Relaxed structures from a DFT study of C on W's site in WO3 (P21/c)

They can include metastable forms and reference structures, such as a clean host or a free molecule. Learned potentials proposed many of the starting structures, and made any amorphous part.

A periodic cell (CO120W39, charge +2, atomic moments summing to 1.7 μB), relaxed in r2SCAN:
160
Lattice="5.0934 -10.3897 7.7434 -10.3788 -5.1948 -7.7494 5.4774 -10.3897 -7.7316" pbc="T T T"
O -5.16 -15.02 -14.056
O -4.972 -13.985 -13.427
O -1.059 -16.497 -11.58
O -6.302 -11.405 -11.612
O -3.649 -14.739 -11.523
O 0.017 -18.391 -9.928
O -2.572 -18.006 -9.905
W -3.747 -14.241 -9.901
W 1.575 -14.214 -9.931
O -5.281 -13.206 -9.893
O 0.036 -13.224 -9.879
O -2.575 -12.817 -9.872
O -7.509 -10.235 -9.506
O -2.233 -20.627 -9.388
W -1.06 -16.796 -9.366
O 0.464 -15.81 -9.399
W -1.079 -11.664 -9.382
W -6.324 -11.624 -9.392
O -4.812 -10.614 -9.43
O -2.215 -10.234 -9.422
W -1.069 -22.012 -9.348
O -4.851 -15.807 -9.313
O -2.22 -15.42 -9.33
O 1.494 -19.22 -7.754
O -3.798 -8.781 -7.76
O -1.126 -17.268 -7.668
O -3.757 -13.967 -7.682
O 1.51 -13.968 -7.724
O -6.419 -11.968 -7.672
O -1.116 -12.02 -7.658
O -6.36 -6.863 -7.702
O -1.132 -22.396 -7.605
O 4.13 -11.996 -7.6
O -7.819 -5.153 -6.334
O 2.637 -21.06 -6.073
W 1.503 -19.652 -6.053
O -0.129 -15.436 -6.092
W 1.447 -9.181 -6.059
O 0 -20.762 -6.016
O -2.702 -15.823 -5.963
O 2.548 -15.808 -6.015
O 5.194 -15.37 -6.004
W -3.84 -14.418 -6.003
W 1.312 -14.383 -6.035
O -2.68 -10.569 -6.028
O 2.671 -10.583 -6.018
O -5.366 -10.184 -6.002
O -0.035 -10.21 -6.039
W -3.861 -9.148 -6.049
W -1.468 -21.957 -5.602
O 2.977 -18.422 -5.566
O 0.341 -18.088 -5.566
O 5.622 -12.72 -5.607
O 2.987 -7.993 -5.566
O -7.687 -7.832 -5.59
O 0.391 -7.584 -5.567
W -6.462 -6.507 -5.554
O -2.345 -18.447 -5.519
W -1.169 -17.075 -5.53
W 4.006 -16.903 -5.533
O -2.325 -13.188 -5.465
O -4.926 -12.778 -5.512
O 0.348 -12.803 -5.538
W 3.998 -11.904 -5.49
W -6.417 -11.767 -5.502
W -1.22 -11.768 -5.522
O -2.319 -7.992 -5.539
O -4.967 -7.568 -5.539
W -1.158 -6.602 -5.519
O 2.951 -13.302 -5.37
O 4.013 -21.902 -3.87
O 1.455 -19.852 -3.92
O 1.344 -14.684 -3.907
O 6.676 -14.548 -3.896
O -3.872 -9.418 -3.905
O 1.415 -9.403 -3.929
O -3.858 -4.221 -3.907
O -1.158 -16.623 -3.833
O 4.027 -16.578 -3.817
O -3.932 -14.612 -3.817
O -6.5 -11.441 -3.775
O -1.202 -11.328 -3.825
O 4.102 -11.344 -3.827
O -1.204 -6.195 -3.815
W 1.39 -19.431 -2.21
W 6.634 -19.426 -2.183
O -0.146 -18.433 -2.197
O 5.133 -18.393 -2.159
O -2.756 -18.028 -2.19
O 2.53 -18.026 -2.158
W 1.361 -14.212 -2.208
W 6.632 -14.188 -2.178
O -0.15 -13.204 -2.178
O -2.721 -12.81 -2.219
O 2.532 -12.826 -2.237
W -3.948 -9.007 -2.199
W 1.357 -9.003 -2.22
O -0.184 -8.018 -2.173
O -2.778 -7.626 -2.151
O 2.504 -7.613 -2.162
W 1.36 -3.817 -2.189
O 7.838 -18.047 -2.118
W -3.858 -14.213 -2.112
O 5.112 -13.191 -2.126
O -0.159 -2.786 -2.103
O -2.75 -2.434 -2.144
O -5.381 -13.215 -1.95
O 5.535 -21.015 -1.737
W -1.197 -16.848 -1.663
O 0.29 -15.808 -1.652
O 5.558 -15.801 -1.673
O -2.381 -15.463 -1.717
O 2.877 -15.422 -1.678
W -1.236 -11.588 -1.677
O -5.033 -10.608 -1.676
O 0.288 -10.601 -1.71
O -2.415 -10.219 -1.673
O 2.85 -10.209 -1.684
O 0.263 -5.417 -1.677
O -2.416 -5.033 -1.669
O 8.149 -20.622 -1.641
W 4.041 -16.808 -1.63
W 4.011 -11.602 -1.614
W -1.245 -6.425 -1.641
O -5.011 -15.784 -1.549
O 6.596 -19.197 -0.028
O 1.397 -13.952 -0.043
O 6.557 -13.925 -0.003
O -1.239 -12.009 0.033
O 1.265 -8.766 -0.023
O 1.33 -3.622 -0.038
O 3.989 -17.224 0.074
O -3.451 -13.877 0.1
O 3.879 -12.005 0.091
O -1.312 -6.823 0.072
C -2.823 -14.294 1.105
O 2.453 -15.798 1.693
O -0.192 -15.357 1.674
O 4.96 -15.331 1.702
W 1.33 -14.379 1.661
W 6.316 -14.139 1.724
O 4.973 -10.152 1.74
W 1.186 -9.01 1.703
W 1.241 -3.963 1.683
O 7.534 -15.756 1.78
O 2.334 -10.57 1.761
O -0.277 -10.194 1.75
O 2.425 -5.328 1.783
O -2.33 -13.414 1.973
W -1.246 -11.78 2.147
O 0.271 -12.76 2.173
O 5.434 -12.638 2.175
O 2.764 -7.979 2.155
O 0.141 -7.559 2.181
O 2.833 -13.196 2.271
W 3.746 -11.627 2.257
O 6.407 -14.56 3.825
O 1.227 -9.39 3.829
O 3.855 -11.312 3.98
W 3.864 -11.599 6.152

A periodic cell (CO48W15, charge +2, net moment 2 μB), relaxed in HSE06:
64
Lattice="0 -10.3897 0 10.5708 0 0.0118 5.0934 -5.1948 7.7434" pbc="T T T"
O 3.849 -6.817 0.014
O 3.974 -1.469 0.042
O 9.368 -6.722 0.108
O 9.266 -1.531 0.053
O 1.032 -8.889 0.204
O 10.635 -9.387 0.684
O 7.615 -5.379 1.576
W 6.43 -4.115 1.603
O 7.935 -10.474 1.747
W 6.509 -8.988 1.686
O 4.921 -5.087 1.669
W 1.138 -3.761 1.693
O 5.196 -10.298 1.8
O 2.344 -5.428 1.814
O 10.294 -4.893 1.835
O 5.319 -7.645 2.003
O 10.729 -2.202 1.986
O 2.495 -10.318 2.052
O 8.004 -7.914 2.116
O 7.957 -2.882 2.135
O 2.738 -2.709 2.059
W 4.02 -11.775 2.216
W 3.711 -6.523 2.165
O 5.412 -2.491 2.161
W 8.975 -1.47 2.177
W 9.29 -6.558 2.285
O 2.701 -8.163 2.435
O 10.684 -7.489 2.457
C 2.244 -9.318 2.755
O 6.431 -4.269 3.711
O 12.039 -9.425 3.794
O 6.537 -9.308 3.82
O 11.805 -4.046 3.821
O 3.927 -11.503 3.932
O 9.152 -11.549 3.884
O 3.895 -6.273 3.867
O 8.953 -6.121 3.969
W 6.415 -3.826 5.388
O 7.585 -12.868 5.52
W 6.605 -9.127 5.549
O 10.236 -7.968 5.511
O 4.95 -13.219 5.628
O 12.899 -7.667 5.642
W 11.894 -3.92 5.56
O 10.242 -13.224 5.688
O 12.936 -12.85 5.686
W 11.686 -8.959 5.667
O 4.942 -8.02 5.652
O 7.615 -7.627 5.673
O 7.93 -10.295 5.918
O 10.558 -5.365 5.947
O 13.211 -5.128 5.903
W 9.212 -11.785 6.039
O 5.314 -10.569 5.976
O 10.57 -10.582 5.961
O 5.334 -5.38 5.982
W 14.402 -11.581 6.142
O 13.187 -10.264 6.083
W 14.547 -6.548 6.07
W 9.033 -6.312 6.066
O 7.833 -4.963 6.126
O 11.562 -8.809 7.625
O 11.718 -14.092 7.698
O 6.394 -8.894 7.713

A periodic cell (CO48W15, charge +1, net moment 1 μB), relaxed in HSE06:
64
Lattice="0 -10.3897 0 10.5708 0 0.0118 5.0934 -5.1948 7.7434" pbc="T T T"
O 3.921 -1.412 0.039
O 9.352 -6.728 0.087
O 9.309 -1.487 0.076
O 10.803 -9.474 0.448
O 7.615 -5.391 1.629
O 7.852 -10.502 1.738
W 6.494 -8.991 1.68
O 4.897 -5.12 1.705
W 1.141 -3.776 1.69
O 5.145 -10.272 1.798
O 2.328 -5.466 1.789
O 10.309 -4.936 1.823
W 6.4 -4.173 1.824
O 5.303 -7.645 2.01
O 10.718 -2.257 2.001
O 2.417 -10.357 2.118
O 7.993 -7.937 2.09
O 2.729 -2.73 2.053
O 5.374 -2.465 2.148
W 3.981 -11.751 2.209
W 3.655 -6.592 2.171
W 9.329 -6.611 2.243
O 7.973 -2.856 2.19
W 8.973 -1.445 2.161
O 2.683 -8.207 2.443
O 10.702 -7.568 2.37
C 2.182 -9.345 2.834
O 6.397 -4.278 3.745
O 6.522 -9.298 3.822
O 11.821 -4.065 3.817
O 3.903 -11.481 3.932
O 9.206 -11.468 3.858
O 12.048 -9.399 3.895
O 3.837 -6.304 3.868
O 9.03 -6.201 3.938
O 7.573 -12.78 5.491
W 6.404 -3.732 5.512
O 4.892 -13.191 5.57
O 10.222 -13.223 5.646
W 6.606 -9.106 5.55
O 10.206 -7.989 5.574
W 11.9 -3.913 5.558
O 12.893 -12.805 5.681
O 4.92 -8.031 5.666
O 7.59 -7.598 5.666
O 12.877 -7.601 5.739
O 7.953 -10.253 5.913
W 11.689 -8.909 5.879
O 5.362 -5.413 5.888
O 10.612 -5.385 5.946
O 13.254 -5.066 5.915
W 9.233 -11.76 6.031
O 5.321 -10.575 5.976
O 10.598 -10.59 6.03
W 9.061 -6.308 6.044
O 7.936 -4.934 5.964
W 14.392 -11.559 6.124
O 13.205 -10.22 6.107
W 3.997 -6.522 6.063
O 6.32 -14.16 7.568
O 11.681 -14.079 7.688
O 8.938 -12.026 7.741
O 6.391 -8.895 7.704
O 11.579 -8.809 7.734

A periodic cell (CO48W15), relaxed in HSE06:
64
Lattice="0 -10.3897 0 10.5708 0 0.0118 5.0934 -5.1948 7.7434" pbc="T T T"
O 4.011 -1.521 0.038
O 9.288 -1.547 0.012
O 9.384 -6.74 0.145
O 1.764 -8.601 1.17
O 10.754 -10.124 1.426
C 1.387 -9.884 1.518
O 7.684 -5.256 1.596
O 4.965 -5.042 1.636
W 6.467 -4.008 1.618
O 7.903 -10.414 1.68
W 6.506 -8.996 1.661
O 2.355 -5.455 1.679
W 1.19 -3.822 1.657
O 2.323 -10.672 1.795
O 5.121 -10.257 1.788
O 10.336 -4.958 1.827
O 2.828 -8.206 1.989
O 5.363 -7.615 2.019
O 10.746 -2.346 2.045
W 9.118 -11.692 2.123
O 7.963 -7.867 2.104
W 3.753 -6.525 2.066
O 2.801 -2.832 2.058
W 3.968 -11.76 2.217
O 8.032 -2.682 2.161
O 5.41 -2.427 2.234
W 9.269 -6.533 2.327
O 10.614 -7.488 2.64
O 6.464 -4.258 3.733
O 9.258 -11.341 3.833
O 6.523 -9.318 3.795
O 3.8 -6.328 3.796
O 11.85 -4.11 3.811
O 3.841 -11.474 3.927
O 11.765 -9.535 3.969
O 8.881 -6.043 3.994
O 7.684 -12.892 5.429
W 6.509 -3.865 5.413
O 10.303 -13.107 5.537
W 6.443 -9.012 5.509
W 11.766 -3.803 5.523
W 11.718 -9.01 5.564
O 4.934 -7.991 5.559
O 10.206 -7.894 5.559
O 12.942 -7.681 5.573
O 13.007 -12.887 5.675
O 7.597 -7.636 5.652
O 5.076 -13.204 5.785
O 7.887 -10.284 5.932
O 5.263 -5.36 5.92
W 9.125 -11.606 6.007
O 5.31 -10.563 5.968
W 14.399 -6.442 6.035
O 10.513 -5.286 5.957
O 13.141 -5.126 5.97
O 10.55 -10.527 6.128
O 13.194 -10.295 6.147
W 9.108 -6.407 6.059
W 14.422 -11.612 6.181
O 7.777 -5.017 6.206
O 11.656 -14.039 7.672
O 8.967 -12.028 7.694
O 6.364 -8.864 7.67
O 11.591 -8.675 7.708

A periodic cell (CO48W15, charge -1, net moment 1 μB), relaxed in HSE06:
64
Lattice="0 -10.3897 0 10.5708 0 0.0118 5.0934 -5.1948 7.7434" pbc="T T T"
O 9.186 -1.58 0.011
O 4.044 -1.526 0.032
O 3.879 -6.777 0.066
O 9.359 -6.759 0.086
O 1.338 -9.078 0.28
C 1.17 -10.016 1.17
O 2.223 -10.563 1.529
O 10.562 -10.224 1.522
O 7.722 -5.303 1.647
O 5.047 -4.938 1.631
W 6.542 -4.008 1.637
O 7.823 -10.466 1.742
O 5.063 -10.17 1.744
W 6.539 -9.006 1.678
W 1.235 -3.887 1.653
O 2.422 -5.303 1.778
O 10.34 -4.966 1.77
O 8.041 -7.929 2.112
O 5.464 -7.544 2.067
O 2.752 -2.684 2.061
O 10.704 -2.374 2.063
W 3.994 -11.728 2.182
W 9.138 -11.723 2.197
W 3.802 -6.579 2.233
O 5.42 -2.365 2.248
O 2.861 -7.971 2.331
W 9.331 -6.579 2.258
O 8.039 -2.709 2.253
O 10.722 -7.525 2.366
O 6.505 -9.318 3.811
O 6.483 -4.218 3.82
O 11.791 -4.068 3.829
O 3.815 -11.374 3.885
O 9.236 -11.358 3.901
O 3.952 -6.129 3.937
O 11.751 -9.6 3.988
O 9.065 -6.15 3.961
W 6.453 -8.989 5.523
O 12.948 -7.647 5.496
W 6.476 -3.888 5.511
W 11.747 -3.772 5.541
O 10.24 -13.13 5.619
O 7.626 -12.893 5.623
O 12.945 -12.819 5.633
W 11.767 -9.039 5.569
O 4.952 -7.971 5.595
O 10.233 -7.95 5.585
O 7.635 -7.647 5.629
O 4.986 -13.199 5.682
O 5.323 -10.564 5.971
O 7.887 -10.277 5.973
W 9.175 -6.43 6.043
W 14.37 -6.416 6.045
O 10.594 -5.32 5.982
O 13.172 -5.049 5.991
W 9.115 -11.599 6.117
W 14.441 -11.616 6.123
O 13.219 -10.265 6.13
O 5.299 -5.368 6.063
O 7.88 -5.078 6.063
O 10.557 -10.537 6.179
O 11.689 -14.001 7.689
O 6.39 -8.849 7.669
O 11.72 -8.658 7.724

A periodic cell (CO48W15, charge -2), relaxed in HSE06:
64
Lattice="0 -10.3897 0 10.5708 0 0.0118 5.0934 -5.1948 7.7434" pbc="T T T"
O 6.521 -3.59 0.027
O 9.24 -1.617 0.042
O 1.712 -8.774 0.067
O 9.358 -6.791 0.088
C 2.376 -9.112 1.082
O 2.549 -10.338 1.405
W 1.224 -3.975 1.646
O 7.659 -10.643 1.722
O 10.244 -10.212 1.725
W 6.602 -9.175 1.653
O 2.382 -5.391 1.721
O 7.623 -5.417 1.691
W 6.682 -3.93 1.732
O 5.076 -10.225 1.781
O 4.977 -5.058 1.827
O 10.296 -5.024 1.778
O 2.876 -8.188 1.864
O 2.639 -2.648 2.003
O 8.055 -8.041 2.075
O 5.436 -7.639 2.094
W 3.985 -6.529 2.12
O 10.655 -2.485 2.129
W 3.918 -11.719 2.175
W 9.347 -11.568 2.181
W 9.32 -6.651 2.236
O 7.967 -2.796 2.191
O 5.293 -2.452 2.246
O 10.726 -7.568 2.364
O 6.54 -9.348 3.82
O 11.857 -4.138 3.816
O 3.759 -11.411 3.894
O 3.801 -6.375 3.855
O 9.043 -6.241 3.941
O 6.491 -4.231 3.932
O 9.215 -11.372 3.95
O 11.912 -9.556 3.964
W 6.457 -9.029 5.531
O 10.221 -8.039 5.523
W 11.768 -3.833 5.531
O 10.27 -13.204 5.58
O 7.672 -12.87 5.553
O 12.953 -12.857 5.649
W 11.773 -9.073 5.568
O 4.936 -8.024 5.576
O 12.92 -7.664 5.641
W 6.525 -3.872 5.634
O 5.003 -13.232 5.729
O 7.615 -7.669 5.657
O 5.35 -10.624 5.941
O 10.658 -5.412 5.927
W 9.139 -11.609 6.014
O 7.932 -10.26 5.999
W 9.198 -6.484 6.024
O 7.967 -5.117 6.042
O 13.239 -5.075 5.984
W 14.44 -11.65 6.123
O 10.638 -10.612 6.082
W 14.408 -6.463 6.084
O 5.327 -5.428 6.062
O 13.257 -10.282 6.159
O 11.679 -14.088 7.67
O 9.074 -11.963 7.73
O 6.328 -8.899 7.664
O 9.202 -6.802 7.743

A periodic cell (CO48W15, charge +2, net moment 2 μB), relaxed in DD-RSH-CAM:
64
Lattice="0 -10.3897 0 10.5708 0 0.0118 5.0934 -5.1948 7.7434" pbc="T T T"
O 3.985 -1.402 0.034
O 9.373 -6.665 0.099
O 9.264 -1.453 0.053
O 1.113 -8.919 0.171
O 10.742 -9.413 0.672
O 7.654 -5.312 1.618
W 6.427 -4.111 1.605
W 6.507 -9 1.687
O 4.971 -5.145 1.703
W 1.138 -3.771 1.698
O 7.988 -10.423 1.804
O 5.24 -10.35 1.867
O 5.27 -7.709 1.949
O 2.385 -5.401 1.857
O 10.331 -4.928 1.89
O 2.688 -2.656 2.013
O 10.686 -2.245 1.95
O 2.556 -10.285 2.123
O 7.942 -7.861 2.056
O 7.886 -2.806 2.079
O 5.337 -2.543 2.111
W 4.01 -11.771 2.228
W 3.728 -6.519 2.168
W 8.967 -1.462 2.174
W 9.277 -6.561 2.278
O 2.667 -8.135 2.405
O 10.616 -7.547 2.413
C 2.266 -9.274 2.777
O 6.435 -4.204 3.706
O 12.063 -9.371 3.801
O 6.526 -9.23 3.834
O 11.806 -3.976 3.833
O 3.915 -11.577 3.935
O 9.156 -11.614 3.877
O 3.913 -6.331 3.86
O 8.947 -6.186 3.96
W 6.421 -3.819 5.382
O 10.295 -7.923 5.536
O 7.64 -12.924 5.554
W 6.597 -9.129 5.552
W 11.889 -3.926 5.563
O 5.011 -13.166 5.657
O 10.294 -13.169 5.742
W 11.695 -8.964 5.673
O 4.988 -7.959 5.712
O 7.67 -7.69 5.731
O 12.948 -7.729 5.698
O 12.989 -12.923 5.752
O 13.145 -5.194 5.849
O 5.249 -10.512 5.933
O 10.511 -10.53 5.911
O 7.866 -10.351 5.866
O 5.268 -5.318 5.943
O 10.5 -5.314 5.897
W 9.21 -11.775 6.037
O 13.13 -10.333 6.045
W 14.397 -11.583 6.139
W 14.541 -6.531 6.077
W 9.03 -6.318 6.064
O 7.776 -5.033 6.072
O 11.554 -8.87 7.623
O 11.708 -14.183 7.711
O 8.942 -11.944 7.745
O 6.385 -8.96 7.731

A periodic cell (CO48W15, charge +1, net moment 1 μB), relaxed in DD-RSH-CAM:
64
Lattice="0 -10.3897 0 10.5708 0 0.0118 5.0934 -5.1948 7.7434" pbc="T T T"
O 3.912 -1.335 0.03
O 9.347 -6.673 0.076
O 9.305 -1.403 0.083
O 0.367 -9.502 0.44
W 6.489 -9.005 1.676
O 7.655 -5.337 1.685
O 4.953 -5.178 1.731
W 1.141 -3.794 1.689
O 7.882 -10.461 1.791
O 2.379 -5.43 1.833
W 6.403 -4.173 1.834
O 5.179 -10.32 1.856
O 10.357 -4.992 1.869
O 7.928 -7.892 2.036
O 5.249 -7.706 1.959
O 2.672 -2.674 2.006
O 10.659 -2.321 1.96
O 5.301 -2.513 2.087
W 3.971 -11.751 2.213
W 8.964 -11.828 2.156
O 2.468 -10.312 2.206
W 3.674 -6.593 2.183
W 9.32 -6.625 2.231
O 7.908 -2.793 2.154
O 10.623 -7.654 2.301
O 2.639 -8.163 2.414
C 2.197 -9.29 2.859
O 6.381 -4.213 3.743
O 9.22 -11.514 3.843
O 6.501 -9.222 3.835
O 11.817 -4.005 3.826
O 3.9 -11.564 3.93
O 12.064 -9.316 3.909
O 3.864 -6.354 3.867
O 9.051 -6.285 3.928
O 7.618 -12.825 5.498
W 6.415 -3.724 5.518
O 4.944 -13.148 5.615
W 6.596 -9.105 5.553
O 10.258 -7.949 5.62
W 11.888 -3.915 5.556
O 10.26 -13.179 5.69
O 12.932 -12.862 5.734
O 4.957 -7.973 5.729
O 7.638 -7.656 5.718
O 12.92 -7.645 5.803
O 5.259 -10.525 5.931
O 7.894 -10.304 5.86
W 11.705 -8.913 5.894
O 5.304 -5.355 5.867
O 10.568 -5.344 5.906
O 13.2 -5.117 5.866
O 7.896 -5.002 5.871
W 9.234 -11.745 6.029
O 10.547 -10.541 5.988
W 9.058 -6.311 6.041
W 14.383 -11.56 6.119
O 13.154 -10.277 6.064
W 14.566 -6.499 6.091
O 6.431 -14.192 7.537
O 11.671 -14.157 7.698
O 8.937 -11.962 7.724
O 6.384 -8.966 7.718
O 11.59 -8.868 7.739

A periodic cell (CO48W15), relaxed in DD-RSH-CAM:
64
Lattice="0 -10.3897 0 10.5708 0 0.0118 5.0934 -5.1948 7.7434" pbc="T T T"
O 4.027 -1.461 0.029
O 9.269 -1.459 0.01
O 9.388 -6.676 0.132
O 1.769 -8.607 1.164
O 10.824 -10.168 1.435
C 1.431 -9.875 1.533
O 7.71 -5.218 1.645
W 6.462 -4.018 1.627
W 6.507 -8.997 1.664
O 2.391 -5.422 1.744
O 4.999 -5.087 1.667
W 1.189 -3.825 1.659
O 2.392 -10.608 1.843
O 7.938 -10.378 1.751
O 5.159 -10.292 1.842
O 10.376 -4.995 1.879
O 2.807 -8.172 1.961
O 7.919 -7.826 2.045
O 5.334 -7.651 1.952
O 2.76 -2.787 2.009
O 10.698 -2.382 1.979
W 9.103 -11.701 2.122
W 3.753 -6.526 2.071
O 7.989 -2.646 2.12
W 3.973 -11.757 2.217
O 5.367 -2.469 2.185
W 9.257 -6.536 2.319
O 10.545 -7.553 2.58
O 6.455 -4.208 3.738
O 9.276 -11.411 3.826
O 6.506 -9.228 3.807
O 3.819 -6.394 3.788
O 11.834 -4.021 3.82
O 3.848 -11.542 3.92
O 11.766 -9.468 3.973
O 8.879 -6.105 3.99
W 6.515 -3.863 5.411
O 7.741 -12.949 5.455
W 6.444 -9.003 5.515
W 11.772 -3.796 5.53
O 10.36 -13.057 5.61
W 11.728 -9.015 5.573
O 4.983 -7.936 5.628
O 10.26 -7.847 5.592
O 12.99 -7.737 5.633
O 13.06 -12.949 5.73
O 7.647 -7.692 5.71
O 5.137 -13.161 5.825
O 5.252 -10.518 5.92
O 7.831 -10.34 5.866
O 5.199 -5.306 5.884
O 10.456 -5.233 5.913
O 13.079 -5.185 5.9
W 9.11 -11.603 6
W 14.39 -6.43 6.036
O 10.488 -10.477 6.081
O 13.146 -10.359 6.105
W 9.119 -6.407 6.056
W 14.423 -11.613 6.172
O 7.723 -5.074 6.166
O 11.666 -14.126 7.684
O 8.945 -11.961 7.685
O 6.364 -8.943 7.682
O 11.588 -8.745 7.714

A periodic cell (CO48W15, charge -1, net moment 1 μB), relaxed in DD-RSH-CAM:
64
Lattice="0 -10.3897 0 10.5708 0 0.0118 5.0934 -5.1948 7.7434" pbc="T T T"
O 6.654 -3.543 0.012
O 4.073 -1.461 0.048
O 3.88 -6.696 0.071
O 9.394 -6.709 0.078
O 1.272 -9.087 0.161
C 0.99 -9.929 1.057
O 2.059 -10.454 1.475
O 10.423 -10.179 1.46
W 6.55 -8.994 1.688
O 7.802 -5.296 1.695
O 5.134 -4.985 1.699
W 6.604 -4.042 1.668
W 1.248 -3.859 1.664
O 7.793 -10.468 1.809
O 5.077 -10.197 1.789
O 2.499 -5.203 1.841
O 10.419 -5 1.835
O 5.43 -7.584 2.036
O 2.728 -2.584 1.994
O 10.684 -2.366 2.007
O 8.03 -7.911 2.062
W 4.073 -11.753 2.183
W 9.13 -11.713 2.188
W 3.808 -6.559 2.232
O 8.032 -2.695 2.229
O 2.818 -7.901 2.256
O 10.708 -7.585 2.323
W 9.365 -6.598 2.256
O 5.438 -2.416 2.262
O 6.498 -9.243 3.824
O 11.791 -3.969 3.841
O 3.83 -11.428 3.873
O 9.252 -11.407 3.883
O 3.951 -6.198 3.941
O 6.514 -4.179 3.87
O 11.729 -9.563 3.989
O 9.101 -6.241 3.958
W 6.459 -8.983 5.535
O 12.989 -7.716 5.523
W 11.782 -9.068 5.576
W 6.491 -3.898 5.56
W 11.752 -3.763 5.553
O 5.03 -13.158 5.689
O 10.282 -13.09 5.675
O 7.676 -12.951 5.69
O 12.992 -12.876 5.7
O 5.003 -7.933 5.652
O 10.29 -7.922 5.656
O 7.693 -7.712 5.691
O 5.281 -10.52 5.935
O 7.84 -10.338 5.919
O 10.544 -5.276 5.941
O 13.108 -5.11 5.933
W 14.354 -6.425 6.04
O 5.231 -5.339 6.027
O 7.843 -5.165 6.016
W 9.108 -11.601 6.124
W 14.463 -11.627 6.121
O 10.509 -10.504 6.147
O 13.179 -10.335 6.09
W 9.192 -6.44 6.057
O 11.692 -14.066 7.708
O 6.395 -8.91 7.687
O 14.239 -6.739 7.741

A periodic cell (CO48W15, charge -2), relaxed in DD-RSH-CAM:
64
Lattice="0 -10.3897 0 10.5708 0 0.0118 5.0934 -5.1948 7.7434" pbc="T T T"
O 6.513 -3.639 0.036
O 9.235 -1.548 0.038
O 1.725 -8.834 0.054
O 9.374 -6.729 0.079
C 2.387 -9.105 1.077
O 2.591 -10.306 1.446
W 6.599 -9.174 1.655
O 7.658 -5.368 1.729
W 1.23 -3.973 1.653
W 6.674 -3.923 1.736
O 7.697 -10.593 1.778
O 5.113 -10.263 1.823
O 10.285 -10.257 1.788
O 2.845 -8.148 1.818
O 2.414 -5.359 1.772
O 10.343 -5.057 1.829
O 5.008 -5.091 1.861
O 8.005 -7.988 2.022
O 5.396 -7.672 2.041
O 2.606 -2.616 1.95
W 3.987 -6.526 2.121
O 10.614 -2.525 2.078
W 3.911 -11.722 2.166
W 9.348 -11.581 2.187
W 9.309 -6.648 2.236
O 7.915 -2.75 2.156
O 5.245 -2.485 2.208
O 10.666 -7.613 2.322
O 6.532 -9.275 3.829
O 3.812 -6.43 3.844
O 11.855 -4.068 3.826
O 3.745 -11.462 3.873
O 9.22 -11.445 3.948
O 9.04 -6.296 3.938
O 6.485 -4.182 3.939
O 11.912 -9.489 3.973
W 6.462 -9.025 5.534
W 11.774 -3.83 5.534
O 10.322 -13.163 5.633
O 7.723 -12.92 5.586
W 11.787 -9.074 5.576
O 4.982 -7.98 5.63
O 10.267 -7.996 5.562
W 6.537 -3.874 5.633
O 13.002 -12.911 5.701
O 7.658 -7.723 5.711
O 12.967 -7.71 5.692
O 5.053 -13.191 5.76
O 5.298 -10.582 5.892
O 7.884 -10.315 5.945
O 10.612 -5.369 5.884
O 13.195 -5.125 5.932
W 9.136 -11.609 6.009
O 10.587 -10.566 6.042
W 9.202 -6.482 6.017
O 5.283 -5.383 6.034
O 7.923 -5.168 5.996
W 14.442 -11.655 6.12
O 13.212 -10.338 6.123
W 14.411 -6.457 6.085
O 11.678 -14.16 7.676
O 9.07 -11.903 7.722
O 6.331 -8.975 7.675
O 9.215 -6.741 7.73
